Relaxed structures: TiCoNiCu

In TiCoNiCu, every Ti atom was replaced by Al, Zr, Nb or W. Each began in the structure of TiCoNiCu, and the atoms and the lattice relaxed within its symmetry.

TiCoNiCu (Pmmm), relaxed in LDA (VASP):
{"group": "Pmmm", "cell": {"a": 3.296, "b": 3.581, "c": 3.762}, "sites": [["Co", "1f", 0.5, 0.5, 0], ["Cu", "1g", 0, 0.5, 0.5], ["Ni", "1d", 0.5, 0, 0.5], ["Ti", "1a", 0, 0, 0]]}

TiCoNiCu (Pmmm), relaxed in HSEsol (our DFT code):
{"group": "Pmmm", "cell": {"a": 3.255, "b": 3.606, "c": 3.818}, "sites": [["Co", "1f", 0.5, 0.5, 0], ["Cu", "1g", 0, 0.5, 0.5], ["Ni", "1d", 0.5, 0, 0.5], ["Ti", "1a", 0, 0, 0]]}

TiCoNiCu (Pmmm), relaxed in HSE06 (our DFT code):
{"group": "Pmmm", "cell": {"a": 3.28, "b": 3.651, "c": 3.86}, "sites": [["Co", "1f", 0.5, 0.5, 0], ["Cu", "1g", 0, 0.5, 0.5], ["Ni", "1d", 0.5, 0, 0.5], ["Ti", "1a", 0, 0, 0]]}

AlCoNiCu (Pmmm), spin-polarized, relaxed in LDA (VASP) (doubtful):
{"group": "Pmmm", "cell": {"a": 2.844, "b": 3.873, "c": 3.902}, "sites": [["Al", "1a", 0, 0, 0], ["Co", "1f", 0.5, 0.5, 0], ["Cu", "1g", 0, 0.5, 0.5], ["Ni", "1d", 0.5, 0, 0.5]]}

AlCoNiCu (Pmmm), spin-polarized, relaxed in r2SCAN (VASP):
{"group": "Pmmm", "cell": {"a": 3.133, "b": 3.796, "c": 3.797}, "sites": [["Al", "1a", 0, 0, 0], ["Co", "1f", 0.5, 0.5, 0], ["Cu", "1g", 0, 0.5, 0.5], ["Ni", "1d", 0.5, 0, 0.5]]}

AlCoNiCu (Pmmm), spin-polarized, relaxed in HSEsol (our DFT code) (doubtful):
{"group": "Pmmm", "cell": {"a": 3.17, "b": 3.731, "c": 3.907}, "sites": [["Al", "1a", 0, 0, 0], ["Co", "1d", 0.5, 0, 0.5], ["Cu", "1g", 0, 0.5, 0.5], ["Ni", "1f", 0.5, 0.5, 0]]}

AlCoNiCu (Pmmm), spin-polarized, relaxed in HSE06 (our DFT code) (doubtful):
{"group": "Pmmm", "cell": {"a": 3.208, "b": 3.773, "c": 3.962}, "sites": [["Al", "1a", 0, 0, 0], ["Co", "1d", 0.5, 0, 0.5], ["Cu", "1g", 0, 0.5, 0.5], ["Ni", "1f", 0.5, 0.5, 0]]}

ZrCoNiCu (Pmmm), relaxed in LDA (VASP):
{"group": "Pmmm", "cell": {"a": 3.437, "b": 3.716, "c": 3.905}, "sites": [["Co", "1f", 0.5, 0.5, 0], ["Cu", "1g", 0, 0.5, 0.5], ["Ni", "1d", 0.5, 0, 0.5], ["Zr", "1a", 0, 0, 0]]}

ZrCoNiCu (Pmmm), relaxed in r2SCAN (VASP):
{"group": "Pmmm", "cell": {"a": 3.487, "b": 3.78, "c": 3.963}, "sites": [["Co", "1f", 0.5, 0.5, 0], ["Cu", "1g", 0, 0.5, 0.5], ["Ni", "1d", 0.5, 0, 0.5], ["Zr", "1a", 0, 0, 0]]}

ZrCoNiCu (Pmmm), relaxed in HSEsol (our DFT code):
{"group": "Pmmm", "cell": {"a": 3.422, "b": 3.727, "c": 3.953}, "sites": [["Co", "1f", 0.5, 0.5, 0], ["Cu", "1g", 0, 0.5, 0.5], ["Ni", "1d", 0.5, 0, 0.5], ["Zr", "1a", 0, 0, 0]]}

ZrCoNiCu (Pmmm), relaxed in HSE06 (our DFT code):
{"group": "Pmmm", "cell": {"a": 3.451, "b": 3.771, "c": 3.996}, "sites": [["Co", "1f", 0.5, 0.5, 0], ["Cu", "1g", 0, 0.5, 0.5], ["Ni", "1d", 0.5, 0, 0.5], ["Zr", "1a", 0, 0, 0]]}

NbCoNiCu (Pmmm), relaxed in LDA (VASP):
{"group": "Pmmm", "cell": {"a": 3.374, "b": 3.617, "c": 3.917}, "sites": [["Co", "1f", 0.5, 0.5, 0], ["Cu", "1g", 0, 0.5, 0.5], ["Nb", "1a", 0, 0, 0], ["Ni", "1d", 0.5, 0, 0.5]]}

NbCoNiCu (Pmmm), relaxed in r2SCAN (VASP):
{"group": "Pmmm", "cell": {"a": 3.398, "b": 3.667, "c": 3.962}, "sites": [["Co", "1f", 0.5, 0.5, 0], ["Cu", "1g", 0, 0.5, 0.5], ["Nb", "1a", 0, 0, 0], ["Ni", "1d", 0.5, 0, 0.5]]}

NbCoNiCu (Pmmm), relaxed in HSEsol (our DFT code):
{"group": "Pmmm", "cell": {"a": 3.346, "b": 3.618, "c": 3.94}, "sites": [["Co", "1f", 0.5, 0.5, 0], ["Cu", "1g", 0, 0.5, 0.5], ["Nb", "1a", 0, 0, 0], ["Ni", "1d", 0.5, 0, 0.5]]}

NbCoNiCu (Pmmm), relaxed in HSE06 (our DFT code):
{"group": "Pmmm", "cell": {"a": 3.365, "b": 3.665, "c": 3.978}, "sites": [["Co", "1f", 0.5, 0.5, 0], ["Cu", "1g", 0, 0.5, 0.5], ["Nb", "1a", 0, 0, 0], ["Ni", "1d", 0.5, 0, 0.5]]}

WCoNiCu (Pmmm), relaxed in LDA (VASP):
{"group": "Pmmm", "cell": {"a": 3.405, "b": 3.483, "c": 3.88}, "sites": [["Co", "1f", 0.5, 0.5, 0], ["Cu", "1g", 0, 0.5, 0.5], ["Ni", "1d", 0.5, 0, 0.5], ["W", "1a", 0, 0, 0]]}

WCoNiCu (Pmmm), relaxed in r2SCAN (VASP):
{"group": "Pmmm", "cell": {"a": 3.438, "b": 3.536, "c": 3.935}, "sites": [["Co", "1f", 0.5, 0.5, 0], ["Cu", "1g", 0, 0.5, 0.5], ["Ni", "1d", 0.5, 0, 0.5], ["W", "1a", 0, 0, 0]]}

WCoNiCu (Pmmm), relaxed in HSEsol (our DFT code):
{"group": "Pmmm", "cell": {"a": 3.383, "b": 3.447, "c": 3.974}, "sites": [["Co", "1f", 0.5, 0.5, 0], ["Cu", "1d", 0.5, 0, 0.5], ["Ni", "1g", 0, 0.5, 0.5], ["W", "1a", 0, 0, 0]]}

WCoNiCu (Pmmm), relaxed in HSE06 (our DFT code):
{"group": "Pmmm", "cell": {"a": 3.41, "b": 3.478, "c": 4.012}, "sites": [["Co", "1f", 0.5, 0.5, 0], ["Cu", "1d", 0.5, 0, 0.5], ["Ni", "1g", 0, 0.5, 0.5], ["W", "1a", 0, 0, 0]]}

ZrCoNiCu (Pmmm), held on the lattice of TiCoNiCu, spin-polarized, relaxed in PBEsol (our DFT code):
{"group": "Pmmm", "cell": {"a": 3.337, "b": 3.616, "c": 3.792}, "sites": [["Co", "1f", 0.5, 0.5, 0], ["Cu", "1g", 0, 0.5, 0.5], ["Ni", "1d", 0.5, 0, 0.5], ["Zr", "1a", 0, 0, 0]]}

ZrCoNiCu (Pmmm), held on the lattice of TiCoNiCu, spin-polarized, relaxed in LDA (VASP):
{"group": "Pmmm", "cell": {"a": 3.296, "b": 3.581, "c": 3.762}, "sites": [["Co", "1f", 0.5, 0.5, 0], ["Cu", "1g", 0, 0.5, 0.5], ["Ni", "1d", 0.5, 0, 0.5], ["Zr", "1a", 0, 0, 0]]}

ZrCoNiCu (Pmmm), held on the lattice of TiCoNiCu, spin-polarized, relaxed in r2SCAN (VASP):
{"group": "Pmmm", "cell": {"a": 3.334, "b": 3.645, "c": 3.822}, "sites": [["Co", "1f", 0.5, 0.5, 0], ["Cu", "1g", 0, 0.5, 0.5], ["Ni", "1d", 0.5, 0, 0.5], ["Zr", "1a", 0, 0, 0]]}
